Computed properties of La3AsS (P21/m)

La3AsS was built from Sc3AsSe (P21/m) by replacing Se by S, then replacing Sc by La.

Structure relaxed by r2SCAN in our DFT code. Relaxed separately: the hybrid HSE06 (our DFT code), PBEsol (our DFT code) and the machine-learned potential PET-MAD-S 1.6.

Computing times, on virtual CPUs of a shared AMD EPYC server
Method | k-points | One run
r2SCAN (our DFT code) | 5×9×4 | 2.5 min on 1 CPU
r2SCAN (VASP) | 5×9×4 | not given
PBEsol (our DFT code) | 5×9×4 | 88 s on 1 CPU
r2SCAN+SOC (our DFT code) | 5×9×4 | 2.2 min on 4 CPUs
HSE06 (our DFT code) | 5×9×4 | 82 s on 8 CPUs
PET-MAD-S 1.6 | n/a | under 1 s on 1 CPU
One run is the wall time to compute the 10-atom cell from scratch, at fixed geometry with those k-points, plus any analysis of its bands, orbitals and charges, which differs between methods.

The formation energy's elemental references include the S8 molecule. HSE06 tends to make a metal's bands too wide and its moments too large, so a GGA is often nearer to measurement. The density of states is a broadened average over interpolated bands, and can be 20% or more from the value at the Fermi level itself.

Formation energy (eV/atom): r2SCAN gives −1.624, HSE06 gives −1.595, PBEsol gives −1.447, PET-MAD-S 1.6 gives −1.626
Volume per atom (Å³): r2SCAN gives 29.72, HSE06 gives 29.55, PBEsol gives 28.21, PET-MAD-S 1.6 gives 29.81
Bulk modulus (GPa): PET-MAD-S 1.6 gives 57
Density of states at E_F (states/eV per atom): r2SCAN gives 0.87, HSE06 gives 0.72, PBEsol gives 0.87

It has no band gap in r2SCAN, and the states at the Fermi level are mainly La d. It has none in HSE06 either. OFR2 in the program VASP has no result, as it failed a test of convergence.

At 0 K, PET-MAD-S 1.6 finds no imaginary vibration in a supercell of 20 atoms.

The crystal is monoclinic (P21/m). Its primitive cell in extended XYZ format, in Å:
10
Lattice="8.1424 0 -0.1682 0 4.1878 0 -0.8015 0 8.7321" pbc="T T T"
La 0.567 3.141 3.278
La 6.774 1.047 5.286
La 4.51 3.141 2.642
La 2.831 1.047 5.922
La 5.78 3.141 8.293
La 1.56 1.047 0.271
As 0.541 3.141 6.646
As 6.8 1.047 1.917
S 4.778 3.141 5.517
S 2.563 1.047 3.047